Relaxed structures from a DFT study of interstitial As in LiTaO3 (R3c)

They can include metastable forms and reference structures, such as a clean host or a free molecule. Learned potentials proposed many of the starting structures, and made any amorphous part.

A periodic cell (AsLi38O114Ta38, charge +5), relaxed in r2SCAN:
191
Lattice="7.706 10.3812 4.6005 12.8434 -1.483 -4.6005 -5.1374 11.8642 -4.6005" pbc="T T T"
Li 7.684 10.364 -9.18
O 8.351 8.981 -7.532
O 6.139 10.536 -7.508
O 8.598 11.713 -7.459
Li 10.255 8.851 -6.86
Li 7.679 13.389 -6.857
Li 5.115 8.897 -6.844
Ta 10.306 5.917 -6.193
Ta 2.567 10.401 -6.164
Ta 7.662 10.357 -6.133
Ta 10.279 14.881 -6.133
O 12.212 2.978 -5.183
O 9.267 4.6 -5.203
O 6.774 5.721 -5.205
O 11.922 5.698 -5.198
O 9.631 7.443 -5.217
O 4.478 7.45 -5.185
O 6.684 9.038 -5.195
O 11.858 9.037 -5.211
O 1.544 9.072 -5.228
O -0.926 10.207 -5.21
O 4.2 10.175 -5.188
O 9.339 10.157 -5.221
O 1.932 11.943 -5.219
O 7.036 11.909 -5.212
O 12.224 11.906 -5.22
O 4.114 13.52 -5.198
O 9.267 13.529 -5.221
O 6.771 14.632 -5.218
O 11.936 14.647 -5.212
O 9.627 16.389 -5.196
O 11.854 17.972 -5.188
Li 10.276 11.864 -4.742
Li 7.683 7.406 -4.593
Li 2.552 7.456 -4.564
Li 0.028 11.851 -4.58
Li 7.715 16.338 -4.591
Li 10.286 2.966 -4.517
Li 12.848 7.407 -4.548
Li 5.132 11.864 -4.546
Li 12.85 16.319 -4.546
Ta 10.277 -0.018 -3.87
Ta 7.733 4.434 -3.945
Ta 10.264 8.841 -3.914
Ta 0.017 8.907 -3.871
Ta 5.111 8.901 -3.856
Ta 7.664 13.387 -3.913
Ta 12.905 13.365 -3.914
Ta 10.294 17.817 -3.856
Ta 12.868 4.475 -3.824
Ta 2.583 13.313 -3.824
Ta 15.379 17.803 -3.825
Ta -2.568 13.347 -3.621
O 10.961 10.416 -2.982
O 8.68 11.995 -2.983
O 11.189 13.184 -2.982
O 8.621 -0.217 -2.928
O 10.898 1.536 -2.909
O 5.766 1.566 -2.916
O 8.676 3.133 -2.894
O 13.88 3.11 -2.93
O 11.197 4.23 -2.913
O 5.998 4.264 -2.943
O 3.195 5.9 -2.884
O 8.348 5.962 -2.919
O 13.494 5.983 -2.874
O 1.017 7.572 -2.928
O 6.142 7.582 -2.896
O 11.291 7.586 -2.899
O -1.638 8.668 -2.907
O 3.477 8.664 -2.904
O 8.646 8.682 -2.898
O 13.779 8.693 -2.881
O 0.652 10.428 -2.907
O 5.781 10.416 -2.881
O 16.052 10.423 -2.896
O -1.596 11.97 -2.859
O 3.576 12.017 -2.875
O 13.849 12.041 -2.901
O 0.894 13.122 -2.93
O 6.063 13.126 -2.898
O 16.352 13.144 -2.918
O -1.859 14.878 -2.86
O 3.205 14.884 -2.913
O 8.337 14.87 -2.902
O 13.478 14.882 -2.899
O 1.023 16.49 -2.908
O 6.131 16.486 -2.918
O 11.273 16.482 -2.882
O 16.428 16.479 -2.912
O 3.516 17.617 -2.895
O 8.637 17.587 -2.896
O 13.76 17.592 -2.874
O 10.904 19.354 -2.905
O 3.344 2.845 -2.81
Li 10.31 5.925 -2.317
Li 5.097 5.981 -2.278
Li 7.711 10.355 -2.346
Li 12.868 10.394 -2.345
Li 0.053 14.835 -2.257
Li 5.118 14.803 -2.306
Li 10.251 14.846 -2.34
Li 15.402 14.861 -2.307
Li 7.771 19.29 -2.276
Li 7.722 1.446 -2.243
Li 0.025 5.961 -2.245
Li 15.426 5.953 -2.242
Li 2.583 10.36 -2.243
Ta 10.279 11.869 -1.862
As 2.572 1.485 -1.82
Ta 10.248 2.946 -1.591
Ta -0.15 3.015 -1.63
Ta 5.26 3.072 -1.63
Ta 7.701 7.338 -1.626
Ta 2.555 7.401 -1.563
Ta 18.003 7.408 -1.564
Ta 15.484 11.897 -1.626
Ta 2.569 16.348 -1.592
Ta 7.644 16.356 -1.627
Ta 5.172 20.606 -1.631
Ta 12.854 7.449 -1.543
Ta 0.046 11.838 -1.533
Ta 5.167 11.841 -1.542
Ta 12.813 16.301 -1.542
O 1.972 0.165 -0.686
O 4.015 1.625 -0.687
O 1.728 2.665 -0.687
O 6.753 2.768 -0.584
O 4.472 4.474 -0.61
O 9.627 4.504 -0.602
O 1.538 6.081 -0.618
O 6.703 6.07 -0.617
O 11.845 6.106 -0.603
O 4.218 7.18 -0.628
O 9.351 7.205 -0.62
O 14.492 7.228 -0.585
O 1.934 8.928 -0.589
O 7.093 8.929 -0.593
O 12.168 8.96 -0.557
O 17.362 8.959 -0.629
O 4.155 10.532 -0.584
O 19.58 10.53 -0.61
O 9.299 10.609 -0.634
O 14.409 10.575 -0.593
O 1.678 11.648 -0.596
O 11.852 11.646 -0.633
O 6.816 11.679 -0.554
O 17.08 11.666 -0.617
O 9.676 13.337 -0.633
O 4.505 13.385 -0.605
O 14.772 13.391 -0.621
O 1.585 15 -0.616
O 6.706 14.993 -0.621
O 11.846 14.954 -0.556
O 4.23 16.105 -0.603
O 9.327 16.084 -0.595
O 1.951 17.856 -0.598
O 7.047 17.855 -0.617
O 4.163 19.466 -0.582
O 1.673 20.534 -0.618
Li 10.238 8.9 -0.257
Li 12.869 13.313 -0.219
Li 7.726 13.383 -0.223
Li 2.57 4.479 0.025
Li 5.111 8.861 0.037
Li 15.46 8.891 0.037
Li 2.589 13.328 0.007
Li 7.704 4.44 0.085
Li 5.135 17.804 0.083
Li 10.272 11.856 0.519
Ta 7.709 10.272 0.639
Ta 12.939 10.435 0.639
Ta 10.182 14.884 0.639
Ta 5.124 5.939 0.73
Ta 10.253 5.918 0.654
Ta 2.583 10.355 0.744
Ta 5.138 14.858 0.655
O 3.489 5.73 1.693
O 5.78 7.473 1.672
O 10.972 7.503 1.662
O 3.606 9.058 1.695
O 8.749 9.056 1.689
O 13.789 9.115 1.718
O 6.14 10.198 1.717
O 6.154 13.442 1.659
O 8.607 14.59 1.685
O 5.795 16.326 1.705
O 11.069 10.514 1.793
O 8.712 11.853 1.793
Li 5.118 11.803 2.322
Li 7.671 7.42 2.352

A periodic cell (AsLi16O48Ta16, charge +5), relaxed in r2SCAN:
81
Lattice="5.1374 -8.8982 0 -5.1374 -8.8982 0 -5.1374 -2.9661 -9.201" pbc="T T T"
Li -5.137 -11.863 -9.134
Ta -5.134 -5.931 -9.003
Ta -5.169 -14.741 -8.486
Ta -2.634 -10.45 -8.487
Ta -7.614 -10.399 -8.486
O -4.211 -19.562 -7.527
O -4.072 -16.108 -7.525
O -4.486 -13.273 -7.495
O -6.687 -11.72 -7.484
O -4.244 -10.595 -7.489
O -7.045 -8.873 -7.452
O -1.996 -8.812 -7.531
O -6.769 -15.011 -7.449
O -1.449 -14.962 -7.389
O -1.598 -11.696 -7.445
O -4.296 -7.113 -7.394
O -4.535 -4.606 -7.392
Li -5.141 -17.796 -7.177
Li -7.666 -13.319 -6.907
Li -2.617 -13.321 -6.91
Li -5.132 -8.946 -6.907
As -5.139 -5.926 -6.252
Ta -2.701 -16.359 -6.218
Ta -5.14 -11.869 -6.152
Ta 0.025 -11.727 -6.219
Ta -2.467 -7.501 -6.219
O -0.803 -13.465 -5.284
O -5.917 -7.302 -5.284
O -3.558 -5.918 -5.29
O -3.554 -17.67 -5.189
O -3.185 -14.814 -5.193
O -6.2 -13.175 -5.195
O -3.479 -12.127 -5.191
O -5.738 -10.294 -5.198
O -0.683 -10.329 -5.189
O -3.556 -8.697 -5.192
O -0.906 -7.586 -5.186
O -3.535 -3.172 -5.186
Li -5.168 -14.781 -4.615
Li -7.647 -10.378 -4.613
Li -2.601 -10.431 -4.629
Li -0.002 -14.838 -3.928
Ta 0 -8.896 -3.891
Ta -2.593 -13.401 -3.841
Ta -5.083 -8.889 -3.842
Ta -2.609 -4.402 -3.847
O -1.654 -17.985 -2.972
Li -5.139 -11.862 -2.954
O -1.906 -11.818 -2.976
O -1.577 -5.778 -2.967
O -4.208 -13.569 -2.903
O -4.124 -10.203 -2.906
O 0.972 -10.227 -2.904
O -1.643 -9.068 -2.906
O 0.67 -7.387 -2.91
O -1.945 -2.915 -2.911
O -1.554 -14.64 -2.813
O 0.941 -13.58 -2.815
O -4.522 -7.37 -2.821
Li -2.52 -16.307 -2.299
Li -0.022 -11.91 -2.294
Li -2.602 -7.369 -2.298
Ta 0.008 -6.02 -1.651
Ta -2.495 -10.329 -1.648
Ta 2.488 -10.344 -1.645
Ta -0.003 -14.833 -1.427
O -3.481 -11.785 -0.664
O -0.759 -4.441 -0.661
O -0.896 -1.57 -0.665
O 1.605 -11.65 -0.577
O -0.894 -10.58 -0.62
O -3.183 -8.912 -0.577
O 1.908 -8.828 -0.623
O -1.01 -7.282 -0.62
O 1.577 -6.128 -0.572
O -1.026 -16.14 -0.517
O -0.618 -13.286 -0.524
O -3.491 -6.165 -0.518
Li -2.502 -13.427 -0.101
Li 2.463 -13.363 -0.107
Li -5.096 -8.801 -0.109

A periodic cell (AsLi16O48Ta16, charge +5), relaxed in HSE06:
81
Lattice="5.1374 -8.8982 0 -5.1374 -8.8982 0 -5.1374 -2.9661 -9.201" pbc="T T T"
Ta -7.629 -10.344 -8.543
Ta -2.645 -10.331 -8.542
Ta -5.148 -6.026 -8.547
Ta -5.141 -14.831 -8.334
O -4.239 -19.382 -7.552
O -1.646 -11.775 -7.554
O -4.393 -4.437 -7.553
O -1.57 -15.038 -7.475
O -6.744 -11.637 -7.473
O -4.232 -10.601 -7.518
O -1.964 -8.914 -7.481
O -7.059 -8.832 -7.518
O -4.12 -7.266 -7.518
O -4.111 -16.122 -7.415
O -6.773 -15.075 -7.418
O -4.533 -13.293 -7.418
Li -5.177 -17.693 -7.021
Li -7.601 -13.368 -7.014
Li -2.64 -13.434 -7.024
Li -5.138 -8.899 -6.845
Ta 0 -11.867 -6.685
Ta -2.51 -16.389 -6.182
Ta -5.112 -11.778 -6.181
Ta -2.663 -7.435 -6.181
O -3.128 -14.747 -5.223
O -6.215 -13.136 -5.222
O -5.772 -10.309 -5.19
O -3.594 -8.742 -5.187
O -0.937 -7.713 -5.219
O -6.047 -7.636 -5.185
O -3.211 -5.911 -5.151
O -3.549 -17.62 -5.146
O -0.843 -13.042 -5.083
O -3.527 -12.059 -5.138
O 1.438 -12 -5.082
O -0.605 -10.548 -5.079
Li -5.136 -14.831 -4.891
Li -7.657 -10.353 -4.615
Li -2.622 -10.355 -4.616
Li -5.137 -5.986 -4.617
As -0.004 -11.862 -3.962
Ta -2.667 -13.44 -3.918
Ta -5.142 -8.896 -3.852
Ta -0.034 -8.773 -3.917
Ta -2.446 -4.485 -3.918
O 0.77 -13.226 -2.999
O -1.568 -11.854 -2.997
O 0.79 -10.514 -2.993
O -1.649 -18.069 -2.89
O -1.587 -14.623 -2.883
O -4.218 -13.534 -2.881
O -4.078 -10.185 -2.886
O -1.599 -9.114 -2.887
O 0.663 -7.379 -2.884
O -4.549 -7.325 -2.896
O -1.59 -5.783 -2.882
O -1.958 -2.952 -2.895
Li -2.545 -16.372 -2.323
Li -5.104 -11.812 -2.338
Li -2.634 -7.408 -2.326
Li 0.006 -11.858 -1.628
Ta -0.003 -5.934 -1.588
Ta -0.065 -14.824 -1.545
Ta 2.589 -10.441 -1.544
Ta -2.531 -10.336 -1.545
O -3.561 -11.7 -0.667
Li -5.137 -8.9 -0.668
O 1.922 -8.861 -0.673
O -3.503 -6.135 -0.663
O -1.018 -16.131 -0.608
O -3.183 -8.854 -0.605
O -0.983 -7.253 -0.602
O 1.627 -6.123 -0.599
O -0.655 -4.425 -0.603
O -0.94 -1.714 -0.603
O -0.6 -13.305 -0.519
O 1.553 -11.667 -0.516
O -0.95 -10.619 -0.514
Li -2.539 -13.304 -0.006
Li 2.512 -13.344 -0.009
Li 0.023 -8.945 -0.012

A periodic cell (AsLi16O48Ta16, charge +4, net moment 1 μB), relaxed in HSE06:
81
Lattice="5.1374 -8.8982 0 -5.1374 -8.8982 0 -5.1374 -2.9661 -9.201" pbc="T T T"
Ta -5.158 -14.747 -8.518
Ta -7.64 -10.368 -8.524
Ta -5.069 -5.887 -8.5
Ta -2.548 -10.385 -8.38
O -4.145 -16.124 -7.563
O -1.61 -14.992 -7.572
O -4.142 -19.447 -7.514
O -6.738 -15.008 -7.498
O -4.472 -13.271 -7.512
O -6.669 -11.67 -7.516
O -4.193 -10.54 -7.466
O -7.012 -8.825 -7.544
O -1.884 -8.833 -7.473
O -4.081 -7.187 -7.518
O -4.47 -4.348 -7.536
O -1.536 -11.665 -7.438
Li -7.705 -13.334 -6.942
Li -2.51 -13.327 -6.939
Li -5.094 -8.807 -6.933
Li -5.103 -17.773 -6.845
Ta -2.606 -16.257 -6.413
Ta -5.125 -11.844 -6.256
Ta 0.126 -11.783 -6.22
Ta -2.515 -7.441 -6.21
O -3.502 -17.492 -5.203
O -3.101 -14.769 -5.225
O -6.09 -13.184 -5.227
O -0.865 -13.196 -5.163
O -3.464 -12.034 -5.238
O -5.782 -10.327 -5.209
O -0.531 -10.289 -5.218
O -3.584 -8.676 -5.217
O -0.92 -7.585 -5.188
O -6.068 -7.524 -5.177
O -3.263 -5.872 -5.178
O -3.425 -3.165 -5.219
Li -2.612 -19.218 -4.619
Li -5.065 -14.849 -4.647
Li -2.47 -10.303 -4.617
As 0.055 -14.794 -4.36
Li -2.571 -16.279 -3.876
Ta -2.631 -13.21 -3.939
Ta -5.144 -9.004 -3.932
Ta 0.036 -8.865 -3.875
Ta -2.387 -4.378 -3.905
O -1.443 -14.678 -3.069
O 0.894 -13.63 -3.079
O -4.518 -7.231 -3.072
O -1.638 -17.884 -2.912
O -4.137 -13.532 -2.9
O -1.905 -11.768 -2.938
O -4.12 -10.163 -2.894
O 1.064 -10.161 -2.922
O -1.595 -9.069 -2.921
O 0.786 -7.337 -2.922
O -1.5 -5.721 -2.908
O -1.895 -2.893 -2.896
Li 0.034 -11.819 -2.381
Li -2.528 -7.367 -2.384
Li 0.039 -2.94 -2.176
Li 2.58 -7.45 -1.808
Ta -2.528 -10.331 -1.591
Ta 2.587 -10.348 -1.559
Ta 0.069 -5.921 -1.563
Ta 0.021 -14.808 -1.445
O -0.964 -16.129 -0.577
O -0.64 -13.264 -0.648
O 1.572 -11.662 -0.641
O -3.529 -11.634 -0.625
O -0.899 -10.542 -0.608
O -3.167 -8.788 -0.645
O -0.953 -7.221 -0.616
O 1.702 -6.154 -0.585
O -3.454 -6.083 -0.635
O -0.538 -4.379 -0.634
O -0.897 -1.676 -0.641
O 1.994 -8.826 -0.548
Li -2.476 -4.377 -0.164
Li 0.05 -8.86 -0.081
Li -2.585 -13.313 -0.006
Li -5.091 -8.918 -0.011

A periodic cell (AsLi16O48Ta16, charge +3), relaxed in HSE06:
81
Lattice="5.1374 -8.8982 0 -5.1374 -8.8982 0 -5.1374 -2.9661 -9.201" pbc="T T T"
Li -10.249 -11.87 -9.199
Ta -5.135 -14.764 -8.525
Ta -7.647 -10.388 -8.537
Ta -5.073 -5.883 -8.479
Ta -2.547 -10.367 -8.379
O -4.145 -16.134 -7.575
O -7.03 -8.82 -7.604
O -4.151 -19.426 -7.529
O -6.738 -15.029 -7.545
O -1.606 -14.991 -7.538
O -4.466 -13.273 -7.532
O -6.668 -11.675 -7.519
O -1.522 -11.651 -7.46
O -4.197 -10.525 -7.467
O -1.879 -8.822 -7.483
O -4.095 -7.18 -7.484
O -4.477 -4.349 -7.504
Li -7.695 -13.361 -6.939
Li -2.503 -13.317 -6.907
Li -5.124 -8.805 -6.894
Li -5.105 -17.754 -6.84
Ta -2.583 -16.298 -6.394
Ta -5.111 -11.831 -6.248
Ta 0.126 -11.749 -6.209
Ta -2.502 -7.415 -6.2
O -3.568 -17.514 -5.212
O -3.076 -14.783 -5.213
O -6.033 -13.181 -5.206
O -3.455 -12.044 -5.247
O -5.752 -10.382 -5.173
O -0.56 -10.258 -5.223
O -3.58 -8.65 -5.207
O -6.192 -7.793 -5.231
O -0.905 -7.579 -5.183
O -3.06 -5.806 -5.233
O -3.418 -3.136 -5.218
O -0.923 -13.04 -5.147
Li -5.035 -14.862 -4.655
Li -2.596 -19.209 -4.608
Li -2.496 -10.307 -4.61
As 0.068 -14.689 -4.436
Li -2.561 -16.321 -3.883
Ta -2.634 -13.219 -3.926
Ta -5.148 -8.962 -3.916
Ta 0.024 -8.865 -3.868
Ta -2.346 -4.376 -3.926
O -1.467 -14.657 -3.056
O 0.905 -13.624 -3.13
O -4.52 -7.283 -3.019
O -1.652 -17.89 -2.895
O -4.164 -13.524 -2.897
O -1.916 -11.771 -2.919
O -4.119 -10.181 -2.896
O 1.052 -10.162 -2.914
O -1.611 -9.066 -2.914
O 0.782 -7.331 -2.922
O -1.506 -5.714 -2.886
O -1.886 -2.872 -2.895
Li 0.027 -11.827 -2.364
Li -2.545 -7.367 -2.375
Li 0.036 -2.928 -2.188
Li 2.571 -7.431 -1.812
Ta -2.542 -10.343 -1.592
Ta 2.59 -10.342 -1.558
Ta 0.064 -5.915 -1.556
Ta 0.019 -14.841 -1.492
O -0.608 -13.267 -0.69
O 1.583 -11.673 -0.652
O -3.451 -6.105 -0.67
O -0.98 -16.125 -0.584
O -3.538 -11.639 -0.604
O -0.902 -10.552 -0.62
O -3.184 -8.8 -0.637
O 1.989 -8.817 -0.551
O -0.949 -7.234 -0.625
O 1.703 -6.137 -0.586
O -0.547 -4.38 -0.614
O -0.903 -1.671 -0.619
Li 0.047 -8.879 -0.07
Li -2.494 -4.41 -0.149
Li -2.546 -13.305 -0.005

A periodic cell (AsLi16O48Ta16, charge +2, net moment 1 μB), relaxed in HSE06:
81
Lattice="5.1374 -8.8982 0 -5.1374 -8.8982 0 -5.1374 -2.9661 -9.201" pbc="T T T"
Li -0.003 -11.909 -9.13
Li -5.183 -11.9 -8.731
Ta -5.147 -14.866 -8.521
Ta -2.592 -10.454 -8.482
Ta -7.722 -10.449 -8.483
Ta -5.152 -5.972 -8.506
O -4.13 -16.166 -7.555
O -6.801 -15.1 -7.579
O -7.064 -8.901 -7.555
O -4.204 -19.575 -7.527
O -1.645 -15.075 -7.529
O -4.552 -13.348 -7.494
O -6.709 -11.727 -7.48
O -1.576 -11.746 -7.524
O -4.22 -10.668 -7.484
O -1.967 -8.914 -7.543
O -4.169 -7.302 -7.533
O -4.53 -4.457 -7.519
Li -5.145 -17.854 -7.115
Li -2.604 -13.388 -6.962
Li -5.148 -8.967 -6.893
Li -2.583 -4.497 -6.95
Ta -2.541 -16.375 -6.267
Ta -2.634 -7.454 -6.266
Ta -0.012 -11.951 -6.168
Ta -5.133 -11.903 -6.125
O -3.575 -17.686 -5.297
O -0.669 -10.355 -5.286
O -0.94 -7.589 -5.282
O -3.203 -5.929 -5.259
O -3.247 -14.878 -5.233
O -6.118 -13.256 -5.182
O -1.046 -13.252 -5.223
O -3.511 -12.138 -5.192
O -5.785 -10.39 -5.189
O -3.574 -8.754 -5.231
O -6.086 -7.684 -5.233
O -3.496 -3.25 -5.232
Li -2.601 -10.435 -4.589
Li -5.125 -6.003 -4.591
Li -0.005 -5.966 -4.595
Li -2.58 -1.522 -4.584
Ta -0.038 -8.838 -4.134
Ta -2.651 -13.527 -3.944
Ta -5.141 -8.927 -3.891
Ta -2.499 -4.552 -3.941
O 0.919 -13.684 -2.967
O -1.611 -18.047 -2.895
O -1.582 -14.707 -2.904
O -4.256 -13.653 -2.933
O -2.011 -11.923 -2.924
As -0.022 -11.905 -2.885
O -4.109 -10.239 -2.93
O 1.041 -10.098 -2.949
O -1.547 -9.219 -2.924
O -4.508 -7.412 -2.926
O 0.574 -7.449 -2.921
O -1.593 -5.835 -2.898
O -2.025 -2.983 -2.917
Li -2.585 -7.478 -2.316
Li 2.529 -7.48 -2.305
Li -0.002 -3.027 -2.321
Ta -2.618 -10.405 -1.571
Ta 2.608 -10.421 -1.575
Li 0.004 -8.966 -1.591
Ta -0.015 -5.987 -1.56
Ta -0.023 -14.942 -1.548
O -1.027 -16.235 -0.608
O -0.619 -13.399 -0.598
O -3.578 -11.742 -0.619
O 1.602 -11.688 -0.576
O -0.943 -10.527 -0.601
O -3.231 -8.89 -0.63
O 1.834 -8.902 -0.632
O -0.96 -7.391 -0.624
O -3.502 -6.216 -0.617
O 1.621 -6.204 -0.622
O -0.656 -4.456 -0.627
O -0.908 -1.721 -0.623
Li -2.606 -4.495 -0.051
Li -2.557 -13.408 -0.043

A periodic cell (AsLi16O48Ta16, charge +1), relaxed in HSE06:
81
Lattice="5.1374 -8.8982 0 -5.1374 -8.8982 0 -5.1374 -2.9661 -9.201" pbc="T T T"
Li -0.01 -11.906 -9.013
Li -5.171 -11.904 -8.738
Ta -5.146 -14.869 -8.526
Ta -7.75 -10.464 -8.465
Ta -2.57 -10.477 -8.465
Ta -5.14 -5.927 -8.475
O -4.143 -16.181 -7.557
O -6.804 -15.084 -7.583
O -7.067 -8.909 -7.558
O -1.974 -8.892 -7.569
O -4.179 -19.599 -7.478
O -1.659 -15.089 -7.541
O -4.539 -13.352 -7.498
O -6.695 -11.733 -7.491
O -1.571 -11.714 -7.474
O -4.216 -10.666 -7.485
O -4.171 -7.295 -7.532
O -4.57 -4.467 -7.449
Li -5.16 -17.901 -7.099
Li -2.556 -13.374 -6.938
Li -5.144 -8.968 -6.899
Li -2.623 -4.465 -6.926
Ta -2.546 -16.372 -6.279
Ta -2.621 -7.454 -6.275
Ta -5.133 -11.915 -6.135
Ta -0.024 -11.925 -5.93
O -0.742 -10.215 -5.394
O -3.572 -17.695 -5.317
O -1.125 -13.363 -5.295
O -0.941 -7.543 -5.272
O -3.201 -5.93 -5.275
O -3.369 -3.254 -5.298
O -3.289 -14.912 -5.222
O -6.086 -13.274 -5.172
O -3.511 -12.145 -5.205
O -5.773 -10.396 -5.19
O -3.571 -8.747 -5.237
O -6.093 -7.693 -5.235
Li -2.626 -10.423 -4.599
Li -5.122 -6.021 -4.612
Li -2.55 -1.51 -4.594
Li -0.014 -5.973 -4.548
Ta -0.021 -8.815 -4.144
Ta -2.49 -4.568 -3.951
Ta -2.673 -13.546 -3.949
Ta -5.136 -8.929 -3.885
O 0.898 -13.705 -3.054
As -0.026 -11.889 -3.102
O -2.032 -11.927 -2.986
O 1.082 -10.043 -3.002
O -1.594 -18.05 -2.888
O -1.6 -14.719 -2.898
O -4.272 -13.646 -2.929
O -4.1 -10.239 -2.934
O -1.529 -9.233 -2.926
O -4.501 -7.415 -2.927
O 0.564 -7.426 -2.93
O -1.601 -5.84 -2.891
O -2.032 -2.992 -2.912
Li -2.582 -7.481 -2.29
Li 2.525 -7.487 -2.285
Li 0.001 -3.022 -2.297
Ta -0.028 -14.921 -1.559
Ta -2.589 -10.419 -1.579
Ta 2.593 -10.444 -1.581
Li 0.006 -8.968 -1.605
Ta -0.02 -5.978 -1.532
O -1.014 -16.224 -0.605
O -0.62 -13.402 -0.591
O -3.575 -11.735 -0.616
O -0.943 -10.52 -0.582
O -3.225 -8.908 -0.631
O 1.839 -8.903 -0.636
O -0.962 -7.396 -0.632
O -3.508 -6.219 -0.623
O 1.621 -6.205 -0.625
O -0.659 -4.453 -0.618
O -0.917 -1.714 -0.62
O 1.616 -11.685 -0.548
Li -2.588 -4.499 -0.033
Li 2.573 -4.525 -0.03

A periodic cell (AsLi16O48Ta16, net moment 1 μB), relaxed in HSE06:
81
Lattice="5.1374 -8.8982 0 -5.1374 -8.8982 0 -5.1374 -2.9661 -9.201" pbc="T T T"
Li -0.005 -11.913 -9.066
Li -5.191 -11.876 -8.719
Ta -5.146 -14.865 -8.534
Ta -7.729 -10.446 -8.456
Ta -2.588 -10.449 -8.483
Ta -5.143 -5.949 -8.518
O -4.149 -16.17 -7.564
O -6.797 -15.089 -7.579
O -1.682 -15.14 -7.623
O -7.065 -8.909 -7.553
O -4.187 -19.602 -7.472
O -4.533 -13.354 -7.492
O -6.693 -11.724 -7.462
O -1.572 -11.721 -7.511
O -4.211 -10.656 -7.476
O -1.958 -8.905 -7.541
O -4.16 -7.281 -7.527
O -4.537 -4.447 -7.52
Li -5.128 -17.881 -7.055
Li -2.561 -13.415 -6.987
Li -5.154 -8.94 -6.874
Li -2.605 -4.482 -6.93
Ta -2.554 -16.334 -6.258
Ta -2.597 -7.45 -6.247
Ta -0.079 -12.004 -6.077
Ta -5.101 -11.919 -6.112
O -1.125 -13.528 -5.571
O -3.591 -17.695 -5.343
O -0.724 -10.333 -5.295
O -6.082 -7.694 -5.263
O -0.929 -7.588 -5.266
O -3.18 -5.916 -5.27
O -3.244 -14.898 -5.227
O -6.094 -13.251 -5.169
O -3.457 -12.135 -5.22
O -5.76 -10.404 -5.171
O -3.569 -8.74 -5.229
O -3.508 -3.268 -5.227
Li -2.646 -10.385 -4.563
Li -5.089 -6.066 -4.642
Li -2.588 -1.522 -4.61
Li 0.064 -5.949 -4.526
Ta 0 -8.888 -4.106
Ta -2.457 -13.48 -3.965
Ta -5.152 -8.914 -3.867
Ta -2.504 -4.534 -3.916
As -0.386 -12.184 -3.123
O 0.977 -13.74 -2.968
O 1.131 -9.988 -2.977
O -1.602 -18.009 -2.878
O -1.589 -14.839 -2.914
O -4.182 -13.697 -2.936
O -2.318 -11.809 -2.88
O -4.16 -10.163 -2.87
O -1.552 -9.183 -2.899
O -4.481 -7.402 -2.926
O 0.562 -7.444 -2.922
O -1.576 -5.818 -2.897
O -1.98 -2.963 -2.93
Li -5.05 -11.941 -2.336
Li 2.509 -7.497 -2.326
Li -2.555 -7.446 -2.265
Ta -0.028 -14.936 -1.554
Ta 2.561 -10.435 -1.609
Li 0.013 -8.94 -1.579
Ta 0.035 -5.951 -1.601
Ta -2.577 -10.363 -1.545
O -0.62 -4.429 -0.663
O -1.003 -16.235 -0.584
O -0.654 -13.396 -0.596
O -3.564 -11.69 -0.566
O 1.569 -11.702 -0.608
O -3.256 -8.851 -0.617
O 1.835 -8.904 -0.613
O -0.957 -7.36 -0.628
O -3.52 -6.199 -0.596
O 1.644 -6.202 -0.609
O -0.948 -1.711 -0.614
O -0.937 -10.473 -0.539
Li -2.563 -4.483 -0.013
Li 2.562 -4.49 -0.001

A periodic cell (AsLi16O48Ta16, charge -1), relaxed in HSE06:
81
Lattice="5.1374 -8.8982 0 -5.1374 -8.8982 0 -5.1374 -2.9661 -9.201" pbc="T T T"
Li -7.708 -16.265 -9.187
Li -0.086 -11.816 -9.137
Ta -5.241 -14.881 -8.491
Ta -7.667 -10.401 -8.488
Ta -5.12 -5.932 -8.491
Ta -2.606 -10.267 -8.421
As -3.755 -13.007 -8.005
O -4.1 -16.199 -7.583
O -6.982 -15.073 -7.642
O -4.153 -19.461 -7.478
O -1.585 -15.145 -7.516
O -6.732 -11.711 -7.467
O -1.457 -11.51 -7.503
O -7.05 -8.887 -7.51
O -1.868 -8.78 -7.5
O -4.172 -7.249 -7.487
O -4.561 -4.395 -7.482
O -4.16 -10.312 -7.373
Li -5.114 -17.781 -6.955
Li -2.6 -4.471 -6.905
Li -5.184 -8.824 -6.795
O -4.992 -13.882 -6.726
Li -2.031 -13.567 -6.618
Ta -2.588 -16.35 -6.221
Ta -5.125 -11.87 -6.246
Ta 0.032 -11.77 -6.152
Ta -2.582 -7.384 -6.198
O -3.597 -17.62 -5.208
O -3.071 -14.786 -5.229
O -0.975 -13.109 -5.182
O -5.757 -10.267 -5.221
O -0.668 -10.274 -5.188
O -3.546 -8.655 -5.167
O -6.077 -7.63 -5.224
O -0.93 -7.537 -5.209
O -3.186 -5.817 -5.238
O -3.538 -12.06 -5.131
O -3.531 -3.098 -5.142
Li -5.111 -14.661 -4.96
O -6.224 -12.947 -4.986
Li -7.652 -10.377 -4.603
Li -2.623 -10.372 -4.62
Li -0.011 -14.808 -4.519
Ta -2.583 -13.318 -3.868
Ta -5.197 -8.901 -3.911
Ta -0.027 -8.833 -3.897
Ta -2.583 -4.462 -3.873
O -1.663 -18.007 -2.896
O -1.581 -14.644 -2.914
O -4.219 -13.569 -2.913
O 0.877 -13.565 -2.928
O -1.945 -11.796 -2.922
O -4.154 -10.205 -2.933
O -1.633 -9.064 -2.857
O -4.53 -7.359 -2.929
O 0.636 -7.378 -2.852
O -1.957 -2.887 -2.874
O 0.951 -10.107 -2.848
O -1.613 -5.746 -2.85
Li -5.151 -11.869 -2.401
Li -0.004 -11.882 -2.254
Li -2.628 -7.389 -2.274
Li 2.599 -7.4 -2.239
Ta -0.008 -14.841 -1.589
Ta 2.56 -10.473 -1.603
Ta -2.637 -10.38 -1.611
Ta -0.013 -5.903 -1.591
O 1.493 -11.821 -0.822
Li -0.063 -8.955 -0.824
O -1.018 -10.671 -0.665
O -1.052 -16.124 -0.638
O -0.676 -13.344 -0.621
O -3.629 -11.704 -0.649
O -3.224 -8.868 -0.59
O -0.998 -7.258 -0.625
O -3.509 -6.183 -0.611
O 1.625 -6.102 -0.598
O -0.655 -4.399 -0.62
O -0.981 -1.687 -0.56
O 1.908 -8.855 -0.548
Li 2.506 -13.356 -0.015
